Relaxed structures: VO2

The crystal structure of VO2 was changed from C2/m to Pnma, anatase, P21/c or fluorite. The composition was held, and the atoms and the lattice relaxed within each structure's symmetry.

VO2 (C2/m), spin-polarized, relaxed in PBEsol (VASP):
{"group": "C2/m", "cell": {"a": 11.88, "b": 3.703, "c": 6.32, "beta": 107.0}, "sites": [["O", "4i", 0.0586, 0.5, 0.3643], ["O", "4i", 0.1332, 0, 0.7], ["O", "4i", 0.1399, 0.5, 0.0056], ["O", "4i", 0.2344, 0, 0.3455], ["V", "4i", 0.1003, 0.5, 0.7042], ["V", "4i", 0.1992, 0.5, 0.2856]]}

VO2 (I41/amd), spin-polarized, unstable to distortion according to a learned potential, relaxed in PBEsol (VASP):
{"group": "I4_1/amd", "origin": 2, "cell": {"a": 3.736, "c": 9.13}, "sites": [["O", "8e", 0, 0.25, 0.0852], ["V", "4a", 0, 0.25, 0.875]]}

VO2 (Pnnm), spin-polarized, relaxed in PBEsol (VASP):
{"group": "Pnnm", "cell": {"a": 4.539, "b": 4.539, "c": 2.807}, "sites": [["O", "4g", 0.2009, 0.7987, 0], ["V", "2b", 0, 0, 0.5]]}

VO2 (Fm-3m), spin-polarized, unstable to distortion according to a learned potential, relaxed in PBEsol (VASP):
{"group": "Fm-3m", "cell": {"a": 4.697}, "sites": [["O", "8c", 0.25, 0.25, 0.25], ["V", "4a", 0, 0, 0]]}
